Relaxed structures: FeGe2

In FeGe2, one Fe atom in 8 was replaced by In or Sb. All runs used one cell of 24 atoms, in which the atoms and the lattice relaxed.

In substituting for Fe in FeGe2 (I4/mcm), 1 in 8, spin-polarized, relaxed in r2SCAN:
{"group": "I422", "cell": {"a": 8.531, "c": 10.093}, "sites": [["Fe", "2b", 0, 0, 0.5], ["Fe", "4c", 0, 0.5, 0], ["Fe", "4d", 0, 0.5, 0.25], ["Fe", "4e", 0, 0, 0.2563], ["Ge", "16k", 0.0962, 0.2504, 0.3746], ["Ge", "16k", 0.1001, 0.2634, 0.8569], ["In", "2a", 0, 0, 0]]}

In substituting for Fe in FeGe2 (I4/mcm), 1 in 8, spin-polarized, relaxed in PBEsol:
{"group": "I422", "cell": {"a": 8.333, "c": 10.047}, "sites": [["Fe", "2b", 0, 0, 0.5], ["Fe", "4c", 0, 0.5, 0], ["Fe", "4d", 0, 0.5, 0.25], ["Fe", "4e", 0, 0, 0.2502], ["Ge", "16k", 0.094, 0.2492, 0.3758], ["Ge", "16k", 0.0978, 0.2659, 0.8596], ["In", "2a", 0, 0, 0]]}

Sb substituting for Fe in FeGe2 (I4/mcm), 1 in 8, spin-polarized, relaxed in r2SCAN:
{"group": "I422", "cell": {"a": 8.611, "c": 10.13}, "sites": [["Fe", "2b", 0, 0, 0.5], ["Fe", "4c", 0, 0.5, 0], ["Fe", "4d", 0, 0.5, 0.25], ["Fe", "4e", 0, 0, 0.2538], ["Ge", "16k", 0.0954, 0.2506, 0.3744], ["Ge", "16k", 0.1036, 0.2681, 0.8592], ["Sb", "2a", 0, 0, 0]]}

Sb substituting for Fe in FeGe2 (I4/mcm), 1 in 8, spin-polarized, relaxed in PBEsol:
{"group": "I422", "cell": {"a": 8.319, "c": 10.133}, "sites": [["Fe", "2b", 0, 0, 0.5], ["Fe", "4c", 0, 0.5, 0], ["Fe", "4d", 0, 0.5, 0.25], ["Fe", "4e", 0, 0, 0.2357], ["Ge", "16k", 0.0914, 0.2414, 0.3737], ["Ge", "16k", 0.1009, 0.2703, 0.8618], ["Sb", "2a", 0, 0, 0]]}
